Crystal record: LiMnAu4Zn2 (P4/mmm)

This crystal was built from MnAu2Zn (Fm-3m) by replacing 50% of the Mn by Fe in an ordered pattern, then replacing Fe by Li.

We optimised the atoms and lattice with plane-wave r2SCAN in VASP, keeping the symmetry. For comparison we relaxed it with PBEsol (VASP) and the machine-learned potential PET-OMat-S.

Computing times, on virtual CPUs of a shared Intel Xeon server
Method | k-points | One run
r2SCAN (VASP) | 9×9×6 | not given
r2SCAN (GPAW) | 9×9×6 | 3.3 min on 8 CPUs
PBEsol (VASP) | 9×9×6 | not given
PET-OMat-S | n/a | under 1 s on 1 CPU
PBEsol+DMFT (w2dynamics) | 10×10×6 | not given
One run is the wall time to compute the 8-atom cell from scratch, at fixed geometry with those k-points, plus any analysis of its bands, orbitals and charges, which differs between methods. DMFT's k-points and times are for primitive cells, which can have fewer atoms, and one run covers its bands and all the iterations of its loop.

r2SCAN tends to overstate a metal's moments. The formation energy's elemental references include antiferromagnetic fcc Mn. The density of states is a broadened average over interpolated bands, and can be 20% or more from the value at the Fermi level itself. Bulk LiMnAu4Zn2 was computed with parallel spins. At its relaxed geometry under PBEsol, one antiparallel start ends about 55 meV per magnetic atom lower, so the moment, gap and stability given are not the ground state's.

Property | r2SCAN | PBEsol | PET-OMat-S
Formation energy (eV/atom) | −0.368 | −0.266 | −0.305
Spin moment per atom (μB) | 0.54 | 0.49 | n/a
Volume per atom (Å³) | 15.62 | 15.12 | 15.96
Bulk modulus (GPa) | n/a | n/a | 96
Density of states at E_F (states/eV per atom) | 0.29 | 0.34 | n/a

It has no band gap in r2SCAN. Dynamical mean-field theory (PBEsol+DMFT in w2dynamics; U = 6 eV and J = 0.76 eV on Mn d) describes the paramagnet at 600 K. Such results depend on U and J. The paramagnet is a metal whose carriers scatter strongly off the large moments of Mn, so no mass enhancement is given. It has unscreened d moments of up to 3.8 μB.

At 0 K, PET-OMat-S finds a vibration that is very soft or unstable.

The crystal is tetragonal (P4/mmm). Its primitive cell in extended XYZ format, in Å:
8
Lattice="0 -3.1782 -3.1782 0 -3.1782 3.1782 -6.1851 0 0" pbc="T T T"
Mn 0 0 0
Li -3.093 -3.178 0
Zn -3.093 0 0
Zn 0 -3.178 0
Au -4.611 -1.589 -1.589
Au -1.574 -1.589 1.589
Au -1.574 -1.589 -1.589
Au -4.611 -1.589 1.589